Relaxed structures: Ga4BNP4

In Ga4BNP4, a fraction x of the Ga atoms was replaced by In. Every composition used one cell of 10 atoms with 4 of these sites, and the atoms and the lattice relaxed.

Ga4BNP4 (Cm), relaxed in PBEsol (VASP):
{"group": "Cm", "cell": {"a": 11.672, "b": 3.593, "c": 8.851, "beta": 118.73}, "sites": [["B", "2a", 0.1684, 0, 0.7916], ["Ga", "2a", 0.113, 0.5, 0.4123], ["Ga", "2a", 0.3013, 0.5, 0.189], ["Ga", "2a", 0.4313, 0, 0.6429], ["Ga", "2a", 0.4889, 0.5, 0.9578], ["N", "2a", 0.0252, 0, 0.7565], ["P", "2a", 0.0885, 0.5, 0.1351], ["P", "2a", 0.2121, 0, 0.5931], ["P", "2a", 0.2698, 0.5, 0.9083], ["P", "2a", 0.4016, 0, 0.3635]]}

InGa3BNP4 (Cm), relaxed in PBEsol (VASP):
{"group": "Cm", "cell": {"a": 11.965, "b": 3.636, "c": 9.048, "beta": 119.19}, "sites": [["B", "2a", 0.1637, 0, 0.7861], ["Ga", "2a", 0.117, 0.5, 0.4235], ["Ga", "2a", 0.3029, 0.5, 0.1903], ["Ga", "2a", 0.4296, 0, 0.6307], ["In", "2a", 0.4843, 0.5, 0.9579], ["N", "2a", 0.022, 0, 0.7387], ["P", "2a", 0.1017, 0.5, 0.1586], ["P", "2a", 0.2161, 0, 0.5985], ["P", "2a", 0.2573, 0.5, 0.907], ["P", "2a", 0.4055, 0, 0.3588]]}

In2Ga2BNP4 (Cm), relaxed in PBEsol (VASP):
{"group": "Cm", "cell": {"a": 12.09, "b": 3.693, "c": 9.231, "beta": 119.13}, "sites": [["B", "2a", 0.1672, 0, 0.7933], ["Ga", "2a", 0.299, 0.5, 0.1892], ["Ga", "2a", 0.4359, 0, 0.6342], ["In", "2a", 0.1178, 0.5, 0.421], ["In", "2a", 0.4791, 0.5, 0.9461], ["N", "2a", 0.026, 0, 0.7377], ["P", "2a", 0.094, 0.5, 0.1382], ["P", "2a", 0.2298, 0, 0.6202], ["P", "2a", 0.2589, 0.5, 0.913], ["P", "2a", 0.3925, 0, 0.3571]]}

In3GaBNP4 (Cm), relaxed in PBEsol (VASP):
{"group": "Cm", "cell": {"a": 12.102, "b": 3.755, "c": 9.42, "beta": 118.07}, "sites": [["B", "2a", 0.3355, 0.5, 0.2152], ["Ga", "2a", 0.062, 0.5, 0.3572], ["In", "2a", 0.0194, 0, 0.0534], ["In", "2a", 0.1986, 0, 0.8136], ["In", "2a", 0.3779, 0, 0.5764], ["N", "2a", 0.4733, 0.5, 0.2586], ["P", "2a", 0.0977, 0.5, 0.6224], ["P", "2a", 0.2448, 0, 0.1048], ["P", "2a", 0.2716, 0.5, 0.3845], ["P", "2a", 0.4193, 0, 0.864]]}

In4BNP4 (Cm), relaxed in PBEsol (VASP):
{"group": "Cm", "cell": {"a": 12.33, "b": 3.854, "c": 9.504, "beta": 117.82}, "sites": [["B", "2a", 0.3335, 0.5, 0.2128], ["In", "2a", 0.0142, 0, 0.0406], ["In", "2a", 0.0633, 0.5, 0.3558], ["In", "2a", 0.2, 0, 0.8213], ["In", "2a", 0.3833, 0, 0.579], ["N", "2a", 0.464, 0.5, 0.2417], ["P", "2a", 0.1028, 0.5, 0.6396], ["P", "2a", 0.2404, 0, 0.1071], ["P", "2a", 0.2843, 0.5, 0.3912], ["P", "2a", 0.4142, 0, 0.861]]}
